Relaxed structures: CaMoO4

In CaMoO4, a fraction x of the Ca atoms was replaced by Pb. Every composition used one cell of 12 atoms with 2 of these sites, and the atoms and the lattice relaxed.

CaPbMo2O8 (I-4), relaxed in PBEsol (VASP):
{"group": "I-4", "cell": {"a": 5.328, "c": 11.648}, "sites": [["Ca", "2c", 0, 0.5, 0.25], ["Mo", "2a", 0, 0, 0], ["Mo", "2d", 0, 0.5, 0.75], ["O", "8g", 0.137, 0.2405, 0.0859], ["O", "8g", 0.1551, 0.7358, 0.6684], ["Pb", "2b", 0, 0, 0.5]]}

CaPbMo2O8 (I-4), relaxed in LDA (ABINIT):
{"group": "I-4", "cell": {"a": 5.261, "c": 11.393}, "sites": [["Ca", "2c", 0, 0.5, 0.25], ["Mo", "2a", 0, 0, 0], ["Mo", "2d", 0, 0.5, 0.75], ["O", "8g", 0.1417, 0.24, 0.0876], ["O", "8g", 0.1616, 0.7343, 0.6671], ["Pb", "2b", 0, 0, 0.5]]}

PbMoO4 (I41/a), relaxed in LDA (ABINIT):
{"group": "I4_1/a", "origin": 2, "cell": {"a": 5.372, "c": 11.706}, "sites": [["Mo", "4a", 0, 0.25, 0.125], ["O", "16f", 0.1472, 0.482, 0.2086], ["Pb", "4b", 0, 0.25, 0.625]]}
